Relaxed structures: ScMnSi

Films of ScMnSi were cut with (001) or (100) faces. Each has the bulk's composition, and bare surfaces. Indices refer to the conventional cell of the ordered crystal (P4/nmm). The in-plane lattice was held at the bulk's, and all atoms relaxed.

The (001) surface of ScMnSi (P4/nmm), 13.3 Å film, spin-polarized, relaxed in PBEsol:
12
Lattice="3.7451 0 0 0 3.7451 0 0 0 24.0639" pbc="T T F"
Sc 0 1.873 6.594
Si 1.873 0 7.23
Mn 0 0 8.712
Mn 1.873 1.873 8.712
Si 0 1.873 10.208
Sc 1.873 0 10.93
Sc 0 1.873 13.134
Si 1.873 0 13.856
Mn 0 0 15.352
Mn 1.873 1.873 15.352
Si 0 1.873 16.834
Sc 1.873 0 17.47

The (100) surface of ScMnSi (P4/nmm), 9.4 Å film, spin-polarized, relaxed in PBEsol:
15
Lattice="3.7451 0 0 0 6.6293 0 0 0 20.4903" pbc="T T F"
Sc 1.873 2.186 6.606
Si 1.873 5.117 6.559
Mn 0 6.553 6.65
Mn 1.873 0.062 8.408
Si 0 1.533 8.413
Sc 0 4.389 8.397
Mn 0 0.012 10.245
Sc 1.873 2.279 10.245
Si 1.873 5.159 10.245
Mn 1.873 0.062 12.082
Si 0 1.533 12.077
Sc 0 4.389 12.093
Mn 0 6.553 13.84
Sc 1.873 2.186 13.884
Si 1.873 5.117 13.932
